Relaxed structures: In3BiTe2

In In3BiTe2, every In atom was replaced by Al or Ga. Each began in the structure of In3BiTe2, and the atoms and the lattice relaxed within its symmetry.

In3BiTe2 (I4/mmm), relaxed in PBEsol (GPAW):
{"group": "I4/mmm", "cell": {"a": 4.358, "c": 18.425}, "sites": [["Bi", "2a", 0, 0, 0], ["In", "2b", 0, 0, 0.5], ["In", "4e", 0, 0, 0.1672], ["Te", "4e", 0, 0, 0.3303]]}

In3BiTe2 (I4/mmm), relaxed in AM05 (VASP):
{"group": "I4/mmm", "cell": {"a": 4.379, "c": 18.51}, "sites": [["Bi", "2a", 0, 0, 0], ["In", "2b", 0, 0, 0.5], ["In", "4e", 0, 0, 0.1672], ["Te", "4e", 0, 0, 0.3301]]}

In3BiTe2 (I4/mmm), relaxed in vdW-DF3-opt1 (Quantum ESPRESSO):
{"group": "I4/mmm", "cell": {"a": 4.395, "c": 18.569}, "sites": [["Bi", "2a", 0, 0, 0], ["In", "2b", 0, 0, 0.5], ["In", "4e", 0, 0, 0.1671], ["Te", "4e", 0, 0, 0.3302]]}

In3BiTe2 (I4/mmm), relaxed in LAK (VASP):
{"group": "I4/mmm", "cell": {"a": 4.562, "c": 19.172}, "sites": [["Bi", "2a", 0, 0, 0], ["In", "2b", 0, 0, 0.5], ["In", "4e", 0, 0, 0.1681], ["Te", "4e", 0, 0, 0.328]]}

In3BiTe2 (I4/mmm), relaxed in optB88-vdW (SIESTA):
{"group": "I4/mmm", "cell": {"a": 4.487, "c": 18.929}, "sites": [["Bi", "2a", 0, 0, 0], ["In", "2b", 0, 0, 0.5], ["In", "4e", 0, 0, 0.1669], ["Te", "4e", 0, 0, 0.3298]]}

Al3BiTe2 (I4/mmm), relaxed in PBEsol (GPAW):
{"group": "I4/mmm", "cell": {"a": 4.123, "c": 17.377}, "sites": [["Al", "2b", 0, 0, 0.5], ["Al", "4e", 0, 0, 0.1669], ["Bi", "2a", 0, 0, 0], ["Te", "4e", 0, 0, 0.3307]]}

Al3BiTe2 (I4/mmm), relaxed in AM05 (VASP):
{"group": "I4/mmm", "cell": {"a": 4.12, "c": 17.372}, "sites": [["Al", "2b", 0, 0, 0.5], ["Al", "4e", 0, 0, 0.1669], ["Bi", "2a", 0, 0, 0], ["Te", "4e", 0, 0, 0.3307]]}

Al3BiTe2 (I4/mmm), relaxed in vdW-DF3-opt1 (Quantum ESPRESSO):
{"group": "I4/mmm", "cell": {"a": 4.147, "c": 17.487}, "sites": [["Al", "2b", 0, 0, 0.5], ["Al", "4e", 0, 0, 0.167], ["Bi", "2a", 0, 0, 0], ["Te", "4e", 0, 0, 0.3307]]}

Al3BiTe2 (I4/mmm), relaxed in LAK (VASP):
{"group": "I4/mmm", "cell": {"a": 4.218, "c": 17.753}, "sites": [["Al", "2b", 0, 0, 0.5], ["Al", "4e", 0, 0, 0.1687], ["Bi", "2a", 0, 0, 0], ["Te", "4e", 0, 0, 0.3302]]}

Al3BiTe2 (I4/mmm), relaxed in optB88-vdW (SIESTA):
{"group": "I4/mmm", "cell": {"a": 4.235, "c": 17.843}, "sites": [["Al", "2b", 0, 0, 0.5], ["Al", "4e", 0, 0, 0.1672], ["Bi", "2a", 0, 0, 0], ["Te", "4e", 0, 0, 0.3302]]}

Ga3BiTe2 (I4/mmm), unstable to distortion according to a learned potential, relaxed in PBEsol (GPAW):
{"group": "I4/mmm", "cell": {"a": 4.123, "c": 17.477}, "sites": [["Bi", "2a", 0, 0, 0], ["Ga", "2b", 0, 0, 0.5], ["Ga", "4e", 0, 0, 0.1682], ["Te", "4e", 0, 0, 0.3306]]}

Ga3BiTe2 (I4/mmm), unstable to distortion according to a learned potential, relaxed in AM05 (VASP):
{"group": "I4/mmm", "cell": {"a": 4.13, "c": 17.501}, "sites": [["Bi", "2a", 0, 0, 0], ["Ga", "2b", 0, 0, 0.5], ["Ga", "4e", 0, 0, 0.1684], ["Te", "4e", 0, 0, 0.3305]]}

Ga3BiTe2 (I4/mmm), unstable to distortion according to a learned potential, relaxed in vdW-DF3-opt1 (Quantum ESPRESSO):
{"group": "I4/mmm", "cell": {"a": 4.153, "c": 17.584}, "sites": [["Bi", "2a", 0, 0, 0], ["Ga", "2b", 0, 0, 0.5], ["Ga", "4e", 0, 0, 0.1682], ["Te", "4e", 0, 0, 0.3305]]}

Ga3BiTe2 (I4/mmm), unstable to distortion according to a learned potential, relaxed in LAK (VASP):
{"group": "I4/mmm", "cell": {"a": 4.293, "c": 18.068}, "sites": [["Bi", "2a", 0, 0, 0], ["Ga", "2b", 0, 0, 0.5], ["Ga", "4e", 0, 0, 0.1703], ["Te", "4e", 0, 0, 0.3289]]}

Ga3BiTe2 (I4/mmm), unstable to distortion according to a learned potential, relaxed in optB88-vdW (SIESTA):
{"group": "I4/mmm", "cell": {"a": 4.263, "c": 17.99}, "sites": [["Bi", "2a", 0, 0, 0], ["Ga", "2b", 0, 0, 0.5], ["Ga", "4e", 0, 0, 0.1681], ["Te", "4e", 0, 0, 0.33]]}

Al3BiTe2 (I4/mmm), held on the lattice of In3BiTe2, relaxed in r2SCAN (VASP):
{"group": "I4/mmm", "cell": {"a": 4.425, "c": 18.641}, "sites": [["Al", "2b", 0, 0, 0.5], ["Al", "4e", 0, 0, 0.17], ["Bi", "2a", 0, 0, 0], ["Te", "4e", 0, 0, 0.3274]]}

Al3BiTe2 (I4/mmm), held on the lattice of In3BiTe2, relaxed in PBEsol (GPAW):
{"group": "I4/mmm", "cell": {"a": 4.358, "c": 18.425}, "sites": [["Al", "2b", 0, 0, 0.5], ["Al", "4e", 0, 0, 0.1692], ["Bi", "2a", 0, 0, 0], ["Te", "4e", 0, 0, 0.3288]]}

Al3BiTe2 (I4/mmm), held on the lattice of In3BiTe2, relaxed in AM05 (VASP):
{"group": "I4/mmm", "cell": {"a": 4.379, "c": 18.508}, "sites": [["Al", "2b", 0, 0, 0.5], ["Al", "4e", 0, 0, 0.1696], ["Bi", "2a", 0, 0, 0], ["Te", "4e", 0, 0, 0.3285]]}

Al3BiTe2 (I4/mmm), held on the lattice of In3BiTe2, relaxed in vdW-DF3-opt1 (Quantum ESPRESSO):
{"group": "I4/mmm", "cell": {"a": 4.395, "c": 18.568}, "sites": [["Al", "2b", 0, 0, 0.5], ["Al", "4e", 0, 0, 0.1695], ["Bi", "2a", 0, 0, 0], ["Te", "4e", 0, 0, 0.3284]]}

Al3BiTe2 (I4/mmm), held on the lattice of In3BiTe2, relaxed in LAK (VASP):
{"group": "I4/mmm", "cell": {"a": 4.562, "c": 19.174}, "sites": [["Al", "2b", 0, 0, 0.5], ["Al", "4e", 0, 0, 0.1742], ["Bi", "2a", 0, 0, 0], ["Te", "4e", 0, 0, 0.3249]]}

Al3BiTe2 (I4/mmm), held on the lattice of In3BiTe2, relaxed in optB88-vdW (SIESTA):
{"group": "I4/mmm", "cell": {"a": 4.488, "c": 18.929}, "sites": [["Al", "2b", 0, 0, 0.5], ["Al", "4e", 0, 0, 0.1698], ["Bi", "2a", 0, 0, 0], ["Te", "4e", 0, 0, 0.3276]]}
